Crystal record: Mn2RuIn (F-43m)

This crystal was derived from Mn2CoAl (F-43m) by replacing Al by In, then replacing Co by Ru.

Structure relaxed by PBEsol in the program Quantum ESPRESSO. Relaxed separately: the machine-learned potential MACE-MPA-0.

Computing times, on virtual CPUs of a shared AMD EPYC server
Method | k-points | One run
PBEsol (Quantum ESPRESSO) | 11×11×11 | 82 s on 8 CPUs
RPA@PBEsol (VASP) | n/a | not given
MACE-MPA-0 | n/a | under 1 s on 1 CPU
PBEsol+DMFT (w2dynamics) | 18×18×18 | not given
One run is the wall time to compute the 4-atom cell from scratch, at fixed geometry with those k-points, plus any analysis of its bands, orbitals and charges, which differs between methods. The RPA's time for a cell covers about twenty starts of its program, on the primitive cell and several k-meshes, which count as one run. DMFT's k-points and times are for primitive cells, which can have fewer atoms, and one run covers its bands and all the iterations of its loop.

The formation energy's elemental references include antiferromagnetic fcc Mn. The Fermi velocity is from interpolated bands, which at times puts it 10 to 20% too low. The density of states is a broadened average over interpolated bands, and can be 20% or more from the value at the Fermi level itself. Bulk Mn2RuIn was computed with one antiparallel order, which can lower its symmetry. At its relaxed geometry under PBEsol, the parallel order ends about 315 meV per magnetic atom higher, and no other order was tried.

The crystal is cubic (F-43m). Its primitive cell in extended XYZ format, in Å:
4
Lattice="0 3.0625 3.0625 3.0625 0 3.0625 3.0625 3.0625 0" pbc="T T T"
In 1.531 1.531 1.531
Mn 0 0 0
Mn 4.594 4.594 4.594
Ru 3.062 3.062 3.062

At 0 K, MACE-MPA-0 finds no imaginary vibration in a supercell of 32 atoms. In PBEsol it is unstable against its elements. The RPA's numerical error is about 5 meV per atom in a crystal with a clear gap and 15 in one without (40 in a magnetic metal), or at times three times that, so it doesn't resolve smaller differences. Its formation energies count from magnetic elements whose own energies can be 0.1 to 0.2 eV per atom off. In RPA@PBEsol (VASP), at the PBEsol geometry and so with some strain energy, this crystal's formation energy from the elements is −0.023 eV/atom.

Property | PBEsol | MACE-MPA-0
Formation energy (eV/atom) | 0.152 | 0.156
Spin moment per atom (μB) | 0.26 | n/a
Volume per atom (Å³) | 14.36 | 15.48
Bulk modulus (GPa) | n/a | 119
Density of states at E_F (states/eV per atom) | 0.78 | n/a
Mean Fermi velocity (10⁵ m/s) | 2.1 | n/a

It has no band gap in PBEsol, and the states at the Fermi level are mainly Mn d and Ru d. Dynamical mean-field theory (PBEsol+DMFT in w2dynamics; U = 6 eV and J = 0.76 eV on Mn d; U = 4.7 eV and J = 0.62 eV on Ru d) describes the paramagnet at 600 K. Such results depend on U and J. The paramagnet is a bad metal, in which d electrons of Mn scatter too strongly to form quasiparticles, so it has no mass enhancement. It has unscreened d moments of up to 3.5 μB.